Relaxed structures: Ge5Se4Te

In Ge5Se4Te at 0.5 GPa, every Ge atom was replaced by Sn or Pb. Each began in the structure of Ge5Se4Te, and the atoms and the lattice relaxed at 0.5 GPa within its symmetry.

Ge5Se4Te (C2/m), at 0.5 GPa, relaxed in r2SCAN (VASP):
{"group": "C2/m", "cell": {"a": 13.293, "b": 4.018, "c": 9.836, "beta": 119.42}, "sites": [["Ge", "2b", 0, 0.5, 0], ["Ge", "4i", 0.1015, 0, 0.3874], ["Ge", "4i", 0.205, 0.5, 0.8065], ["Se", "4i", 0.0946, 0, 0.8948], ["Se", "4i", 0.2024, 0.5, 0.2931], ["Te", "2d", 0, 0.5, 0.5]]}

Ge5Se4Te (C2/m), at 0.5 GPa, relaxed in PBEsol (VASP):
{"group": "C2/m", "cell": {"a": 13.164, "b": 3.975, "c": 9.727, "beta": 119.45}, "sites": [["Ge", "2b", 0, 0.5, 0], ["Ge", "4i", 0.1048, 0, 0.3918], ["Ge", "4i", 0.2042, 0.5, 0.8088], ["Se", "4i", 0.0951, 0, 0.8956], ["Se", "4i", 0.2035, 0.5, 0.2946], ["Te", "2d", 0, 0.5, 0.5]]}

Sn5Se4Te (C2/m), at 0.5 GPa, relaxed in r2SCAN (VASP):
{"group": "C2/m", "cell": {"a": 14.212, "b": 4.294, "c": 10.515, "beta": 119.43}, "sites": [["Se", "4i", 0.0937, 0, 0.8937], ["Se", "4i", 0.2033, 0.5, 0.2931], ["Sn", "2b", 0, 0.5, 0], ["Sn", "4i", 0.1048, 0, 0.3907], ["Sn", "4i", 0.2039, 0.5, 0.8085], ["Te", "2d", 0, 0.5, 0.5]]}

Sn5Se4Te (C2/m), at 0.5 GPa, relaxed in PBEsol (VASP):
{"group": "C2/m", "cell": {"a": 14.05, "b": 4.245, "c": 10.379, "beta": 119.41}, "sites": [["Se", "4i", 0.0941, 0, 0.8943], ["Se", "4i", 0.2042, 0.5, 0.294], ["Sn", "2b", 0, 0.5, 0], ["Sn", "4i", 0.1065, 0, 0.393], ["Sn", "4i", 0.2037, 0.5, 0.8101], ["Te", "2d", 0, 0.5, 0.5]]}

Pb5Se4Te (C2/m), at 0.5 GPa, relaxed in r2SCAN (VASP):
{"group": "C2/m", "cell": {"a": 14.596, "b": 4.404, "c": 10.791, "beta": 119.48}, "sites": [["Pb", "2b", 0, 0.5, 0], ["Pb", "4i", 0.1057, 0, 0.3927], ["Pb", "4i", 0.2037, 0.5, 0.8091], ["Se", "4i", 0.0953, 0, 0.8959], ["Se", "4i", 0.2031, 0.5, 0.2946], ["Te", "2d", 0, 0.5, 0.5]]}

Pb5Se4Te (C2/m), at 0.5 GPa, relaxed in PBEsol (VASP):
{"group": "C2/m", "cell": {"a": 14.416, "b": 4.349, "c": 10.652, "beta": 119.48}, "sites": [["Pb", "2b", 0, 0.5, 0], ["Pb", "4i", 0.1067, 0, 0.3938], ["Pb", "4i", 0.2036, 0.5, 0.81], ["Se", "4i", 0.095, 0, 0.8954], ["Se", "4i", 0.2037, 0.5, 0.2948], ["Te", "2d", 0, 0.5, 0.5]]}
